Relaxed structures: In3PAsSb

In In3PAsSb, one In atom in 12 (next to 1 As and 3 Sb) was replaced by Cd or Pb. All runs used one cell of 24 atoms, in which the atoms and the lattice relaxed.

Cd substituting for In (next to 1 As and 3 Sb) in In3PAsSb (P3m1), 1 in 12, spin-polarized, relaxed in PBEsol (VASP):
{"group": "P3m1", "cell": {"a": 8.633, "c": 10.825}, "sites": [["As", "1a", 0, 0, 0.9858], ["As", "3d", 0.0005, 0.5003, 0.9928], ["Cd", "1a", 0, 0, 0.2218], ["In", "1b", "1/3", "2/3", 0.5998], ["In", "1c", "2/3", "1/3", 0.912], ["In", "3d", 0.1665, 0.333, 0.909], ["In", "3d", 0.3344, 0.1672, 0.6033], ["In", "3d", 0.5024, 0.0048, 0.2351], ["P", "1c", "2/3", "1/3", 0.6759], ["P", "3d", 0.1675, 0.3349, 0.6727], ["Sb", "1b", "1/3", "2/3", 0.3386], ["Sb", "3d", 0.3241, 0.162, 0.3426]]}

Pb substituting for In (next to 1 As and 3 Sb) in In3PAsSb (P3m1), 1 in 12, relaxed in PBEsol (VASP):
{"group": "P3m1", "cell": {"a": 8.77, "c": 10.739}, "sites": [["As", "1a", 0, 0, 0.9867], ["As", "3d", 0.0004, 0.5002, 0.9866], ["In", "1b", "1/3", "2/3", 0.6062], ["In", "1c", "2/3", "1/3", 0.9121], ["In", "3d", 0.007, 0.5035, 0.2302], ["In", "3d", 0.167, 0.3341, 0.9097], ["In", "3d", 0.3342, 0.1671, 0.6066], ["P", "1c", "2/3", "1/3", 0.6737], ["P", "3d", 0.1665, 0.3331, 0.6708], ["Pb", "1a", 0, 0, 0.2434], ["Sb", "1b", "1/3", "2/3", 0.3416], ["Sb", "3d", 0.3504, 0.1752, 0.3416]]}
